Relaxed structures: Ti5TaSb2

One point defect at a time was put into Ti5TaSb2: Ta-on-Ti antisite (site 1 of 2); Ti vacancy (site 2 of 2); Ta-on-Sb antisite. The perfect cell has 32 atoms. Its lattice was held, and the atoms relaxed.

Ti5TaSb2 (P-4m2), relaxed in r2SCAN+SOC:
{"group": "P-4m2", "cell": {"a": 5.194, "c": 5.244}, "sites": [["Sb", "2g", 0, 0.5, 0.7589], ["Ta", "1d", 0, 0, 0.5], ["Ti", "1a", 0, 0, 0], ["Ti", "4k", 0.2479, 0.5, 0.2597]]}

A neutral Ta-on-Ti antisite (site 1 of 2) in Ti5TaSb2 (P-4m2), 32-atom cell, relaxed in r2SCAN:
{"group": "I-4m2", "cell": {"a": 10.394, "c": 10.484}, "sites": [["Sb", "8i", 0, 0.2503, 0.6213], ["Sb", "8i", 0, 0.2517, 0.122], ["Ta", "2a", 0, 0, 0], ["Ta", "2c", 0, 0.5, 0.25], ["Ta", "2d", 0, 0.5, 0.75], ["Ta", "4e", 0, 0, 0.2516], ["Ti", "2b", 0, 0, 0.5], ["Ti", "4f", 0, 0.5, 0.5009], ["Ti", "16j", 0.1239, 0.2485, 0.8727], ["Ti", "16j", 0.1242, 0.2504, 0.3699]]}

A neutral Ta-on-Ti antisite (site 1 of 2) in Ti5TaSb2 (P-4m2), 32-atom cell, relaxed in PBEsol:
{"group": "I-4m2", "cell": {"a": 10.297, "c": 10.402}, "sites": [["Sb", "8i", 0, 0.2504, 0.6211], ["Sb", "8i", 0, 0.2518, 0.122], ["Ta", "2a", 0, 0, 0], ["Ta", "2c", 0, 0.5, 0.25], ["Ta", "2d", 0, 0.5, 0.75], ["Ta", "4e", 0, 0, 0.2521], ["Ti", "2b", 0, 0, 0.5], ["Ti", "4f", 0, 0.5, 0.5008], ["Ti", "16j", 0.1237, 0.2487, 0.8725], ["Ti", "16j", 0.1241, 0.2502, 0.3703]]}

A neutral Ti vacancy (site 2 of 2) in Ti5TaSb2 (P-4m2), 32-atom cell, relaxed in r2SCAN:
31
Lattice="5.197 5.197 5.2421 -5.197 5.197 -5.2421 -5.197 -5.197 5.2421" pbc="T T T"
Ta -5.222 5.125 -2.59
Ti -2.596 3.889 -1.342
Ti -2.596 6.45 -1.324
Sb -5.224 2.599 -1.198
Ti -5.201 0.005 0.008
Sb -7.809 -0.033 1.265
Sb -2.578 0.046 1.252
Ti -1.098 2.599 1.338
Sb -2.578 5.151 1.252
Ti -6.661 2.599 1.415
Ti -3.915 2.599 1.389
Ti -1.295 7.796 1.379
Ti 1.274 7.796 1.397
Ta -5.193 0.037 2.616
Ta -5.193 5.16 2.616
Ta -0.025 5.269 2.653
Ti -2.564 -1.246 3.818
Ti -2.564 6.444 3.818
Sb -5.172 -2.599 3.929
Ti -2.601 1.297 3.856
Ti -2.601 3.9 3.856
Ti 2.601 3.944 3.918
Ti 2.601 6.505 3.9
Sb -5.233 2.599 3.973
Sb 0.007 2.599 3.973
Ti -5.205 0.024 5.216
Ti -5.205 5.173 5.216
Ti -0.004 -0.005 5.25
Sb -2.612 0.033 6.507
Ti -1.283 2.599 6.585
Ti 1.302 2.599 6.571

A neutral Ti vacancy (site 2 of 2) in Ti5TaSb2 (P-4m2), 32-atom cell, relaxed in PBEsol:
31
Lattice="5.1485 5.1485 5.2008 -5.1485 5.1485 -5.2008 -5.1485 -5.1485 5.2008" pbc="T T T"
Ta -5.171 5.084 -2.572
Ti -2.57 3.856 -1.336
Ti -2.573 6.389 -1.316
Sb -5.171 2.574 -1.189
Ti -5.153 0.003 0.004
Sb -2.557 0.047 1.241
Sb -2.557 5.102 1.241
Sb -7.735 -0.028 1.252
Ti -1.078 2.574 1.331
Ti -6.599 2.574 1.392
Ti -3.883 2.574 1.374
Ti -1.284 7.723 1.365
Ti 1.264 7.723 1.378
Ta -5.148 0.032 2.597
Ta -5.148 5.116 2.597
Ta -0.023 5.213 2.628
Ti -2.544 -1.236 3.794
Ti -2.578 1.283 3.831
Ti -2.578 3.865 3.831
Ti -2.544 6.385 3.794
Sb -5.123 -2.574 3.907
Sb -5.184 2.574 3.942
Sb 0.005 2.574 3.946
Ti 2.576 3.908 3.884
Ti 2.579 6.441 3.865
Ti -5.152 0.027 5.181
Ti -0.005 -0.003 5.205
Ti -5.152 5.122 5.181
Sb -2.586 0.028 6.453
Ti -1.268 2.574 6.535
Ti 1.285 2.574 6.526

A neutral Ta-on-Sb antisite in Ti5TaSb2 (P-4m2), 32-atom cell, relaxed in r2SCAN:
{"group": "Imm2", "cell": {"a": 10.394, "b": 10.394, "c": 10.484}, "sites": [["Sb", "2a", 0, 0, 0.1268], ["Sb", "2b", 0, 0.5, 0.1304], ["Sb", "2b", 0, 0.5, 0.6298], ["Sb", "8e", 0.2496, 0.2493, 0.3713], ["Ta", "2a", 0, 0, 0.626], ["Ta", "4c", 0.2442, 0, 0.5019], ["Ta", "4c", 0.249, 0.5, 0.5016], ["Ti", "4c", 0.2422, 0, 0.7509], ["Ti", "4c", 0.2488, 0, 0.2478], ["Ti", "4d", 0, 0.1252, 0.3841], ["Ti", "4d", 0, 0.1259, 0.8705], ["Ti", "4d", 0, 0.3784, 0.3814], ["Ti", "4d", 0, 0.379, 0.8801], ["Ti", "8e", 0.1238, 0.249, 0.1196], ["Ti", "8e", 0.1264, 0.2429, 0.6218]]}

A neutral Ta-on-Sb antisite in Ti5TaSb2 (P-4m2), 32-atom cell, relaxed in PBEsol:
{"group": "Imm2", "cell": {"a": 10.297, "b": 10.297, "c": 10.402}, "sites": [["Sb", "2a", 0, 0, 0.1275], ["Sb", "2b", 0, 0.5, 0.13], ["Sb", "2b", 0, 0.5, 0.6301], ["Sb", "8e", 0.2497, 0.2495, 0.371], ["Ta", "2a", 0, 0, 0.6264], ["Ta", "4c", 0.244, 0, 0.5019], ["Ta", "4c", 0.2495, 0.5, 0.5014], ["Ti", "4c", 0.2436, 0, 0.7507], ["Ti", "4c", 0.2485, 0, 0.2479], ["Ti", "4d", 0, 0.1252, 0.3835], ["Ti", "4d", 0, 0.1255, 0.8717], ["Ti", "4d", 0, 0.3787, 0.381], ["Ti", "4d", 0, 0.3788, 0.8795], ["Ti", "8e", 0.124, 0.2494, 0.1199], ["Ti", "8e", 0.1264, 0.2437, 0.6217]]}

A neutral Ta-on-Sb antisite in Ti5TaSb2 (P-4m2), 32-atom cell, relaxed in r2SCAN+SOC:
{"group": "Imm2", "cell": {"a": 10.388, "b": 10.388, "c": 10.488}, "sites": [["Sb", "2a", 0, 0, 0.1267], ["Sb", "2b", 0, 0.5, 0.1308], ["Sb", "2b", 0, 0.5, 0.6301], ["Sb", "8e", 0.2496, 0.2493, 0.3712], ["Ta", "2a", 0, 0, 0.626], ["Ta", "4c", 0.2445, 0, 0.5018], ["Ta", "4c", 0.2489, 0.5, 0.5015], ["Ti", "4c", 0.242, 0, 0.7508], ["Ti", "4c", 0.2487, 0, 0.2478], ["Ti", "4d", 0, 0.1251, 0.3842], ["Ti", "4d", 0, 0.1259, 0.8702], ["Ti", "4d", 0, 0.3784, 0.3816], ["Ti", "4d", 0, 0.379, 0.8804], ["Ti", "8e", 0.1238, 0.2491, 0.1196], ["Ti", "8e", 0.1264, 0.2428, 0.6217]]}
